Relaxed structures: Ir5CoAl6

One point defect at a time was put into Ir5CoAl6: Al vacancy (next to 6 Al, 1 Co and 7 Ir); Ir vacancy (site 2 of 3); Al-on-Ir antisite (site 3 of 3). The perfect cell has 36 atoms. Its lattice was held, and the atoms relaxed.

Ir5CoAl6 (Cmmm), spin-polarized, relaxed in PBE:
{"group": "Cmmm", "cell": {"a": 4.241, "b": 12.726, "c": 5.971}, "sites": [["Al", "4l", 0, 0.5, 0.2421], ["Al", "8n", 0, 0.1634, 0.2457], ["Co", "2a", 0, 0, 0], ["Ir", "2d", 0, 0, 0.5], ["Ir", "4i", 0, 0.334, 0], ["Ir", "4j", 0, 0.3329, 0.5]]}

A neutral Al vacancy (next to 6 Al, 1 Co and 7 Ir) in Ir5CoAl6 (Cmmm), 36-atom cell, spin-polarized, relaxed in PBE:
35
Lattice="-4.2406 0 5.9709 2.1203 -6.3629 5.9709 2.1203 6.3629 5.9709" pbc="T T T"
Co -0.001 0.006 0.016
Ir -0.008 0.003 3.006
Al -0.019 -2.087 4.505
Al -2.173 -0.044 4.518
Al 0.039 2.135 4.482
Ir -2.123 -2.107 5.996
Co -0.007 0.01 5.968
Ir -2.116 2.099 5.95
Ir 2.121 2.111 5.976
Al 2.128 -4.28 7.443
Al -0.001 -2.087 7.448
Al -2.128 0.013 7.444
Al 2.128 0.016 7.415
Al 0.001 2.106 7.445
Al 2.094 4.278 7.418
Ir 2.126 -2.12 8.934
Ir -2.118 2.123 8.946
Ir 0.004 -4.248 8.957
Ir -2.128 -2.125 8.967
Ir 0.007 0.009 8.958
Ir 2.114 2.122 8.976
Ir 0.001 4.24 8.967
Al -2.121 -4.297 10.464
Al 0.018 -2.087 10.455
Al -2.119 0.017 10.483
Al 2.17 -0.04 10.475
Al -0.037 2.134 10.468
Ir -2.112 -2.105 11.93
Ir 2.116 -2.107 11.931
Co 0.009 -0.001 11.919
Ir 2.116 2.093 11.944
Al 0.027 -2.097 13.445
Al 2.12 -0.019 13.4
Al -0.008 2.065 13.431
Ir 0 -0.011 14.918

A neutral Ir vacancy (site 2 of 3) in Ir5CoAl6 (Cmmm), 36-atom cell, spin-polarized, relaxed in PBE:
35
Lattice="-4.2406 0 5.9709 2.1203 -6.3629 5.9709 2.1203 6.3629 5.9709" pbc="T T T"
Ir -0.004 0.002 2.976
Al 0.114 -2.089 4.415
Al -2.118 0 4.506
Al 0.001 2.079 4.507
Ir 2.096 -2.108 6.031
Co 0 -0.013 5.971
Ir -2.129 2.09 5.981
Al 2.118 0 7.436
Al -0.001 2.079 7.435
Al 2.118 -4.277 7.451
Al -0.114 -2.089 7.527
Al -2.117 -0.1 7.486
Al 2.231 4.272 7.483
Ir 0.013 4.238 8.92
Ir -0.004 -4.236 8.962
Ir 2.107 -2.125 8.993
Ir 0.004 0.002 8.966
Ir -2.12 2.109 8.956
Ir 2.125 2.126 8.951
Al -2.123 -4.156 10.407
Al -0.111 -2.091 10.43
Al -2.124 -0.1 10.427
Al 2.123 0.004 10.496
Al 0.002 2.086 10.462
Al -2.117 4.277 10.458
Co -2.113 -6.354 11.934
Ir 2.12 -2.108 11.942
Co -0.007 0.009 11.95
Ir -2.112 2.09 11.932
Ir 2.12 2.117 11.942
Ir 0.024 4.255 11.882
Al -0.004 -2.086 13.426
Al 2.118 0.004 13.388
Al 0.003 2.207 13.476
Ir 0 0.016 14.927

A neutral Al-on-Ir antisite (site 3 of 3) in Ir5CoAl6 (Cmmm), 36-atom cell, spin-polarized, relaxed in PBE:
{"group": "C2/m", "cell": {"a": 12.672, "b": 12.726, "c": 7.324, "beta": 125.07}, "sites": [["Al", "2c", 0, 0, 0.5], ["Al", "4i", 0.0828, 0, 0.9294], ["Al", "4i", 0.086, 0.5, 0.4146], ["Al", "4i", 0.242, 0.5, 0.2469], ["Al", "8j", 0.0832, 0.336, 0.9185], ["Al", "8j", 0.0866, 0.1661, 0.4137], ["Al", "8j", 0.2487, 0.164, 0.2499], ["Co", "2b", 0, 0.5, 0], ["Co", "4i", 0.1648, 0, 0.3377], ["Ir", "4g", 0, 0.1668, 0], ["Ir", "4h", 0, 0.333, 0.5], ["Ir", "4i", 0.1665, 0.5, 0.8325], ["Ir", "8j", 0.1634, 0.1638, 0.8268], ["Ir", "8j", 0.1663, 0.3342, 0.3329]]}
